Relaxed structures: Si5CGe4

Films of Si5CGe4 with (100) faces were cut to different thicknesses. Each has the bulk's composition, and bare surfaces. Indices refer to the conventional cell of the ordered crystal (Imm2). The in-plane lattice was held at the bulk's, and all atoms relaxed.

The (100) surface of Si5CGe4 (Imm2), 3.7 Å film, relaxed in PBEsol (GPAW):
20
Lattice="5.2843 0 0 0 18.8915 0 0 0 14.8644" pbc="T T F"
Ge 1.557 3.532 6.098
Ge 1.553 7.421 6.057
Ge 1.553 11.471 6.057
Ge 1.557 15.36 6.098
Si 2.484 9.446 6.994
Si 2.432 5.455 7.241
Si 2.432 13.436 7.241
C 1.558 0 7.321
Si 2.345 1.636 7.423
Si 4.987 7.81 7.441
Si 4.987 11.082 7.441
Si 2.345 17.255 7.423
C 4.2 9.446 7.543
Si 5.075 3.99 7.623
Si 5.075 14.901 7.623
Si 5.126 0 7.87
Ge 4.195 2.025 8.808
Ge 4.199 5.914 8.766
Ge 4.199 12.978 8.766
Ge 4.195 16.866 8.808

The (100) surface of Si5CGe4 (Imm2), 5.6 Å film, relaxed in PBEsol (GPAW):
30
Lattice="5.2843 0 0 0 18.8915 0 0 0 16.7288" pbc="T T F"
Ge 1.094 3.342 6.02
Ge 1.094 15.549 6.02
Ge 1.093 7.601 6.368
Ge 1.093 11.291 6.368
C 2.119 0 6.808
Si 2.067 5.411 6.872
Si 2.067 13.48 6.872
Si 2.652 1.708 7.009
Si 2.652 17.184 7.009
Si 2.471 9.446 7.135
Si 1.042 0 8.364
Ge 4.74 1.937 8.364
Si 0.434 4.221 8.364
Ge 3.898 5.752 8.364
Si 5.035 7.888 8.364
C 3.957 9.446 8.364
Si 5.035 11.003 8.364
Ge 3.898 13.14 8.364
Si 0.434 14.67 8.364
Ge 4.74 16.954 8.364
Si 2.471 9.446 9.594
Si 2.652 1.708 9.72
Si 2.652 17.184 9.72
C 2.119 0 9.921
Si 2.067 5.411 9.857
Si 2.067 13.48 9.857
Ge 1.093 7.601 10.361
Ge 1.093 11.291 10.361
Ge 1.094 3.342 10.709
Ge 1.094 15.549 10.709

The (100) surface of Si5CGe4 (Imm2), 7.5 Å film, relaxed in PBEsol (GPAW):
40
Lattice="5.2843 0 0 0 18.8915 0 0 0 18.5932" pbc="T T F"
Ge 1.144 3.488 5.84
Ge 1.144 15.403 5.84
Ge 1.262 7.68 6.321
Ge 1.262 11.211 6.321
Si 2.407 1.662 6.872
Si 2.132 5.451 6.885
Si 2.132 13.44 6.885
Si 2.407 17.23 6.872
C 1.702 0 7.009
Si 2.622 9.446 7.301
Si 0.27 3.95 8.134
Si 0.27 14.941 8.134
Ge 4.233 1.882 8.315
Ge 3.999 5.755 8.345
Ge 3.999 13.136 8.345
Ge 4.233 17.01 8.315
Si 0.478 0 8.381
Si 5.205 7.868 8.369
Si 5.205 11.024 8.369
C 4.094 9.446 8.522
C 1.452 0 10.071
Si 2.563 1.578 10.224
Ge 1.357 3.691 10.248
Si 3.12 9.446 10.212
Ge 1.357 15.201 10.248
Si 2.563 17.313 10.224
Ge 1.591 7.564 10.278
Ge 1.591 11.328 10.278
Si 2.912 5.496 10.459
Si 2.912 13.396 10.459
Si 5.264 0 11.292
C 4.344 9.446 11.584
Si 4.775 3.994 11.709
Si 5.049 7.784 11.721
Si 5.049 11.108 11.721
Si 4.775 14.897 11.709
Ge 3.904 1.765 12.272
Ge 3.904 17.126 12.272
Ge 3.786 5.957 12.754
Ge 3.786 12.934 12.754
